Computed properties of NiSc2S4 (C2/m)

NiSc2S4 was derived from FeGa2S4 (P-3m1) by replacing Fe by Ni, then replacing Ga by Sc.

We optimised the atoms and lattice with plane-wave rVV10 in our DFT code, keeping the symmetry. We then ran the hybrid HSE06 (our DFT code) and PBEsol+U+SOC (VASP; U = 5.3 eV on Ni d) on the result.

Computing times, on virtual CPUs of a shared AMD EPYC server
Method | k-points | One run
rVV10 (our DFT code) | 7×4×2 | 76 s on 1 CPU
PBEsol+U+SOC (VASP) | 7×4×2 | not given
r2SCAN+rVV10 (our DFT code) | 7×4×2 | 47 s on 2 CPUs
HSE06 (our DFT code) | 4×3×1 | 52 s on 2 CPUs
HSE12 (VASP) | 4×3×1 | not given
PBEsol+DMFT (w2dynamics) | 10×10×10 | not given
One run is the wall time to compute the 14-atom cell from scratch, at fixed geometry with those k-points, plus any analysis of its bands, orbitals and charges, which differs between methods. DMFT's k-points and times are for primitive cells, which can have fewer atoms, and one run covers its bands and all the iterations of its loop.

An atom moved by 1.5 Å as the cell relaxed, so its bonds may not be those that it was built with. To within 0.02 Å, the relaxed crystal has the higher symmetry R-3m. In a test of crystals so near a higher symmetry, about one in twenty had stopped over 1 meV per atom short of its minimum. The formation energy's elemental references include the S8 molecule. Bulk NiSc2S4 was computed with one antiparallel order, which can lower its symmetry. At its relaxed geometry under rVV10, the parallel order ends about 25 meV per magnetic atom lower, so the moment, gap and stability given are not the ground state's. The geometry comes from the rVV10 functional, which tends to make lattice constants too large, by up to about 3%.

Monoclinic, C2/m (No. 12), with a = 6.382 Å, b = 3.687 Å, c = 11.823 Å, β = 100.4°
S 4i (0.704, 0, 0.1124), 4i (0.123, 0, 0.3709)
Ni 2a (0, 0, 0)
Sc 4i (0.420, 0, 0.2621)

Sc has 6 S at 2.47 to 2.75 Å; Ni has 6 S at 2.50 Å.

Property | Method and value
Band gap (eV) | rVV10 gives 0.63, HSE06 gives 2.24, PBEsol+U+SOC gives 1.18
Formation energy (eV/atom) | rVV10 gives −1.462
Volume per atom (Å³) | rVV10 gives 19.54
Bulk modulus (GPa) | rVV10 gives 49
Harmonic-mean hole mass (m_e) | rVV10 gives 0.95
Shear modulus (GPa) | rVV10 gives 25

In rVV10 the gap is indirect; the valence edge is mainly S p and Ni d; the conduction edge is mainly Ni d. Dynamical mean-field theory (PBEsol+DMFT in w2dynamics; U = 8.5 eV and J = 0.93 eV on Ni d; a static U of 3 eV on S p) describes the paramagnet at 600 K. Such results depend on U and J, and a gap is typically 0.6 eV off. The paramagnet is an insulator, whose states are 18% Ni d just below the gap and 4% just above. It has a gap of about 2.3 eV and unscreened d moments of up to 1.8 μB.

At 0 K, rVV10 finds no imaginary vibration at the zone centre.